Crystal record: YAgCd (C2/m)

YAgCd was modelled from YAgAl (Imm2; itself a constructed crystal) by relaxing it anew from a structure of space group C2/m, then replacing Al by Cd.

Structure relaxed by PBEsol in our DFT code. Relaxed separately: the hybrid HSE06 (our DFT code), the machine-learned potential PET-OMAD-S and r2SCAN (our DFT code).

Computing times, on virtual CPUs of a shared AMD EPYC server
Method | k-points | One run
PBEsol (our DFT code) | 9×9×7 | 87 s on 1 CPU
r2SCAN (our DFT code) | 9×9×7 | 80 s on 1 CPU
SCAN+rVV10 (VASP) | 9×9×7 | not given
HSE06 (our DFT code) | 7×7×6 | 70 s on 6 CPUs
PET-OMAD-S | n/a | under 1 s on 1 CPU
One run is the wall time to compute the 6-atom cell from scratch, at fixed geometry with those k-points, plus any analysis of its bands, orbitals and charges, which differs between methods.

The relaxed crystal lies within 0.1 Å of the higher symmetry Immm. In a test of crystals so near a higher symmetry, about one in twenty had stopped over 1 meV per atom short of its minimum. HSE06 tends to make a metal's bands too wide and its moments too large, so a GGA is often nearer to measurement. The density of states is a broadened average over interpolated bands, and can be 20% or more from the value at the Fermi level itself.

The crystal is monoclinic (C2/m). Its primitive cell in POSCAR format:
YAgCd
1.0
5.2853 -2.4005 0.3782
5.2853 2.4005 0.3782
-4.3937 0 4.8593
Cd Y Ag
2 2 2
Direct
0.3318 0.3318 0.8334
0.6682 0.6682 0.1666
0.0011 0.0011 0.2539
0.9989 0.9989 0.7461
0.334 0.334 0.3331
0.666 0.666 0.6669

Property | PBEsol | HSE06 | PET-OMAD-S | r2SCAN
Formation energy (eV/atom) | −0.331 | −0.331 | −0.332 | −0.332
Volume per atom (Å³) | 21.88 | 23.46 | 22.07 | 23.05
Bulk modulus (GPa) | n/a | 64 | n/a | 68
Density of states at E_F (states/eV per atom) | 0.62 | 0.46 | n/a | 0.58
Shear modulus (GPa) | n/a | 20 | n/a | 17
Debye temperature from elasticity (K) | n/a | 193 | n/a | 176
Highest phonon at Γ (cm⁻¹) | 186 | 164 | 182 | 165

It has no band gap in PBEsol. It has none in HSE06 either.

At 0 K, PBEsol finds a vibration that is very soft or unstable, though r2SCAN finds no imaginary vibration at the zone centre.